Relaxed structures: CoC2N2S2

One point defect at a time was put into CoC2N2S2: N vacancy; C-on-Co antisite. The perfect cell has 28 atoms. Its lattice was held, and the atoms relaxed.

CoC2N2S2 (C2/m), spin-polarized, relaxed in r2SCAN+rVV10 (VASP):
{"group": "C2/m", "cell": {"a": 10.204, "b": 3.584, "c": 5.925, "beta": 105.81}, "sites": [["C", "4i", 0.2345, 0, 0.7891], ["Co", "2a", 0, 0, 0], ["N", "4i", 0.1311, 0, 0.8389], ["S", "4i", 0.1159, 0.5, 0.2625]]}

A neutral N vacancy in CoC2N2S2 (C2/m), 28-atom cell, spin-polarized, relaxed in r2SCAN+rVV10 (VASP):
27
Lattice="1.6234 3.5843 -5.6981 1.6234 -3.5843 -5.6981 -10.204 0 -0.0171" pbc="T T T"
Co 3.026 0 -11.214
C 1.45 0 -10.393
S -0.043 0 -9.944
S -4.397 0 -7.34
S 0.796 -1.797 -7.14
S 0.796 1.797 -7.14
C -0.824 -1.745 -6.966
C -5.982 0 -6.959
C -0.824 1.745 -6.966
N -1.977 -1.727 -6.752
N -1.977 1.727 -6.752
N -7.097 0 -6.609
Co -3.576 -1.706 -5.808
Co -3.576 1.706 -5.808
Co 1.545 0 -5.641
N -5.113 -1.741 -4.761
N -0.064 0 -4.77
N -5.113 1.741 -4.761
C -1.211 0 -4.552
C -6.248 -1.737 -4.461
C -6.248 1.737 -4.461
S -2.845 0 -4.347
S -7.845 -1.742 -4.117
S -7.845 1.742 -4.117
S -5.868 0 -1.286
C -7.516 0 -1.054
N -8.67 0 -0.87

A neutral N vacancy in CoC2N2S2 (C2/m), 28-atom cell, spin-polarized, relaxed in rev-vdW-DF2 (VASP) (doubtful):
27
Lattice="1.6886 3.5668 -5.6795 1.6886 -3.5668 -5.6795 -10.2145 0 0.0967" pbc="T T T"
Co 3.278 0 -11.278
C 1.78 0 -10.389
S 0.368 0 -9.767
S -4.361 0 -7.234
S 0.836 -1.838 -7.063
S 0.836 1.838 -7.063
C -0.801 -1.794 -6.873
C -5.964 0 -6.877
C -0.801 1.794 -6.873
N -1.946 -1.754 -6.596
N -1.946 1.754 -6.596
N -7.09 0 -6.529
Co -3.558 -1.673 -5.733
Co -3.558 1.673 -5.733
Co 1.581 0 -5.626
N -5.081 -1.732 -4.713
N -0.025 0 -4.743
N -5.081 1.732 -4.713
C -1.174 0 -4.497
C -6.211 -1.729 -4.376
C -6.211 1.729 -4.376
S -2.826 0 -4.305
S -7.83 -1.738 -4.06
S -7.83 1.738 -4.06
S -5.842 0 -1.186
C -7.501 0 -0.992
N -8.653 0 -0.767

A neutral C-on-Co antisite in CoC2N2S2 (C2/m), 28-atom cell, spin-polarized, relaxed in r2SCAN+rVV10 (VASP):
28
Lattice="1.6234 3.5843 -5.6981 1.6234 -3.5843 -5.6981 -10.204 0 -0.0171" pbc="T T T"
N 1.553 -0.026 -9.895
C 0.391 0.109 -9.825
S -1.254 0.265 -9.754
S 0.766 2.254 -7.537
S 0.918 -1.821 -7.159
S -4.147 -0.218 -7.199
C -5.753 -0.234 -6.892
C -0.745 2.264 -6.836
C -0.685 -1.976 -6.699
N -6.885 -0.272 -6.592
N -1.874 2.154 -6.541
N -1.814 -1.843 -6.434
Co -3.411 -1.688 -5.566
Co -8.454 -0.292 -5.602
Co -3.481 1.98 -5.628
N 0.076 -0.035 -4.84
N -5.025 -1.698 -4.651
N -5.106 1.749 -4.745
C -1.046 0.16 -4.565
C -6.253 1.609 -4.543
C -6.157 -1.845 -4.368
S -7.858 1.466 -4.306
S -2.641 0.312 -4.224
S -7.731 -2.048 -4.063
S -6.159 -0.242 -1.497
C -7.734 -0.092 -1.26
N -8.923 0.049 -1.233
C -0.024 0.112 -1.226

A neutral C-on-Co antisite in CoC2N2S2 (C2/m), 28-atom cell, spin-polarized, relaxed in rev-vdW-DF2 (VASP):
28
Lattice="1.6886 3.5668 -5.6795 1.6886 -3.5668 -5.6795 -10.2145 0 0.0967" pbc="T T T"
N 1.704 -0.02 -9.837
C 0.536 0.096 -9.762
S -1.123 0.225 -9.699
S 0.809 2.23 -7.499
S 0.972 -1.786 -7.115
S -4.102 -0.189 -7.098
C -5.72 -0.215 -6.794
C -0.7 2.248 -6.774
C -0.644 -1.984 -6.668
N -6.852 -0.259 -6.47
N -1.831 2.124 -6.466
N -1.772 -1.833 -6.373
Co -3.416 1.954 -5.552
Co -3.348 -1.676 -5.494
Co -8.408 -0.292 -5.475
N 0.151 -0.037 -4.812
N -5.024 1.73 -4.665
N -4.947 -1.687 -4.563
C -0.977 0.147 -4.525
C -6.174 1.604 -4.438
C -6.083 -1.824 -4.266
S -2.591 0.278 -4.197
S -7.785 1.466 -4.181
S -7.67 -2.009 -3.96
S -6.152 -0.21 -1.401
C -7.739 -0.083 -1.151
C -0.027 0.113 -1.215
N -8.935 0.042 -1.131
